Crystal record: Li2SbTe (Amm2)

Li2SbTe was built from Cu2SbTe (Amm2) by replacing Cu by Li.

Method
The DFT code relaxed the cell in PBEsol, with the DFT code's soft PAW datasets, plane waves to 420 eV, Gaussian smearing of 0.1 eV. A copy was also relaxed with the hybrid HSE06.

Computing times, on virtual CPUs of a shared AMD EPYC server
Method | k-points | One run
PBEsol | 9×10×10 | 40 s on 1 CPU
r2SCAN | 9×10×10 | 60 s on 1 CPU
HSE06 | 7×8×8 | 52 s on 4 CPUs
One run is the wall time to compute the 4-atom cell from scratch, at fixed geometry with those k-points, plus any analysis of its bands, orbitals and charges, which differs between methods.

The cell's proportions changed by 63% as it relaxed. A machine-learned potential finds that this structure, once disturbed, distorts and gains at least 98 meV per atom. The plasma energy is the unscreened one, from the bands' slopes on the Fermi surface, which was sampled on a fine grid of its own, and not on the k-mesh. It is not the plasmon's energy, which is shifted by transitions between bands. Among metals that have been measured, Drude fits to optical data mostly come within 10% of such values for simple and noble metals. They are up to about 40% lower for transition metals and their compounds, and lower still for strongly correlated ones. The mean over directions is a root mean square. The product ρλ of resistivity and mean free path follows from the Fermi surface alone, which was sampled on a fine grid of its own, and not on the k-mesh. It assumes one mean free path λ for all electrons, and gives neither ρ nor λ by itself. The smaller it is, the less resistivity a thin film's or wire's surfaces add. As a guide to real films it is rough: among metals that have been measured, fits to resistivity against thickness match it for some, and are larger for most, at times tenfold. The mean over directions is a harmonic one. HSE06 tends to make a metal's bands too wide and its moments too large, so a GGA is often nearer to measurement.

Structure
{"space_group": "Amm2 (No. 38)", "abc_angstrom": [5.117, 4.038, 9.304], "angles": [90, 90, 90], "sites": [["Li", "2a", 0, 0, 0.985], ["Li", "2b", 0.5, 0, 0.8475], ["Sb", "2a", 0, 0, 0.6867], ["Te", "2b", 0.5, 0, 0.1478]]}

Stability
At 0 K, PBEsol finds almost no stiffness against one strain.

Properties
Method | Formation energy (eV/atom) | Volume per atom (Å³) | Drude plasma energy (mean over directions), in eV | Resistivity times mean free path, ρλ (mean over directions), in 10⁻¹⁶ Ω m²
PBEsol | −0.437 | 24.03 | 6.30 | 14.5
HSE06 | −0.486 | 24.44 | n/a | n/a

It has no band gap in PBEsol, and the states at the Fermi level are mainly Sb p and Te p. It has none in HSE06 either. The machine-learned potential MACE-MPA-0 has no result, as it relaxes the crystal to another structure.